Relaxed structures: MnGeO3

Biaxial strain was applied to MnGeO3 in the (0001) plane. Positive strain is tensile. The atoms and the rest of the lattice relaxed, so that the only stress is the imposed one.

MnGeO3 (R-3), +0.8% biaxial strain in the (0001) plane, spin-polarized, relaxed in PBEsol (VASP):
{"group": "R-3", "cell": {"a": 5.05, "c": 14.212}, "sites": [["Ge", "6c", 0, 0, 0.1565], ["Mn", "6c", 0, 0, 0.364], ["O", "18f", 0.0139, 0.6341, 0.4248]]}

MnGeO3 (R-3), +1.6% biaxial strain in the (0001) plane, spin-polarized, relaxed in PBEsol (VASP):
{"group": "R-3", "cell": {"a": 5.09, "c": 14.11}, "sites": [["Ge", "6c", 0, 0, 0.1562], ["Mn", "6c", 0, 0, 0.3651], ["O", "18f", 0.0141, 0.6338, 0.4246]]}

MnGeO3 (R-3), +2.4% biaxial strain in the (0001) plane, spin-polarized, relaxed in PBEsol (VASP):
{"group": "R-3", "cell": {"a": 5.13, "c": 14.009}, "sites": [["Ge", "6c", 0, 0, 0.1559], ["Mn", "6c", 0, 0, 0.3662], ["O", "18f", 0.0144, 0.3809, 0.4243]]}

MnGeO3 (R-3), +2.4% biaxial strain in the (0001) plane, other dimensions held, spin-polarized, relaxed in PBEsol (VASP):
{"group": "R-3", "cell": {"a": 5.13, "c": 14.314}, "sites": [["Ge", "6c", 0, 0, 0.1568], ["Mn", "6c", 0, 0, 0.3657], ["O", "18f", 0.0141, 0.3803, 0.4253]]}
